Computed properties of Ca4PTaS8 (C2/m)

This crystal was derived from Ba4SbNbS8 (C2/m; itself made from Ba2HfS4 by substitution) by replacing Ba by Ca, then replacing Sb by P, then replacing Nb by Ta.

The geometry is from PBE (420 eV cutoff) under symmetry constraints. Single-point runs followed with the hybrid PBE0. Values from the machine-learned potential SevenNet-l3i5 follow a separate relaxation.

Computing times, on virtual CPUs of a shared Intel Xeon (Granite Rapids) server
Method | k-points | One run
PBE | 7×7×4 | 1.9 min on 1 CPU
PBE0 | 4×4×2 | 7.4 min on 4 CPUs
SevenNet-l3i5 | n/a | under 1 s on 1 CPU
One run is the wall time to compute the 14-atom cell from scratch, at fixed geometry with those k-points, plus any analysis of its bands, orbitals and charges, which differs between methods.

A machine-learned potential finds that this structure, once disturbed, distorts and gains at least 75 meV per atom. The formation energy's elemental references include orthorhombic P and the S8 molecule.

data_Ca4PTaS8
_symmetry_space_group_name_H-M 'C2/m'
_symmetry_Int_Tables_number 12
_cell_length_a 15.053
_cell_length_b 4.754
_cell_length_c 9.41
_cell_angle_alpha 90
_cell_angle_beta 107.71
_cell_angle_gamma 90
loop_
_atom_site_label
_atom_site_fract_x
_atom_site_fract_y
_atom_site_fract_z
S1 0.0524 0 0.2755
S2 0 0.5 0
S3 0.1726 0 0.6289
S4 0.1622 0 0.0077
S5 0 0.5 0.5
Ta1 0 0 0
P1 0 0 0.5
Ca1 0.3528 0 0.1768
Ca2 0.3523 0 0.6153

Ta has 6 S at 2.38 to 2.47 Å; P has 6 S at 2.38 to 2.51 Å.

At 0 K, SevenNet-l3i5 finds it unstable, with imaginary vibration at the zone centre (down to 333i cm⁻¹).

Property | PBE | PBE0 | SevenNet-l3i5
Band gap (eV) | 0.00 | 0.73 | n/a
Formation energy (eV/atom) | −1.283 | n/a | −1.263
Volume per atom (Å³) | 22.91 | n/a | 22.53
Bulk modulus (GPa) | n/a | n/a | 53

It has no band gap in PBE.